Relaxed structures: Ga2AlP2As

In Ga2AlP2As, every P atom was replaced by N or Sb. Each began in the structure of Ga2AlP2As, and the atoms and the lattice relaxed within its symmetry.

Ga2AlP2As (Imm2), relaxed in r2SCAN:
{"group": "Imm2", "cell": {"a": 3.909, "b": 11.729, "c": 5.529}, "sites": [["Al", "2a", 0, 0, 0.0106], ["As", "2b", 0, 0.5, 0.249], ["Ga", "4d", 0, 0.3289, 0.9947], ["P", "4d", 0, 0.1675, 0.2505]]}

Ga2AlSb2As (Imm2), relaxed in r2SCAN:
{"group": "Imm2", "cell": {"a": 4.233, "b": 12.703, "c": 5.98}, "sites": [["Al", "2a", 0, 0, 0.9754], ["As", "2b", 0, 0.5, 0.251], ["Ga", "4d", 0, 0.3417, 0.0117], ["Sb", "4d", 0, 0.1655, 0.25]]}
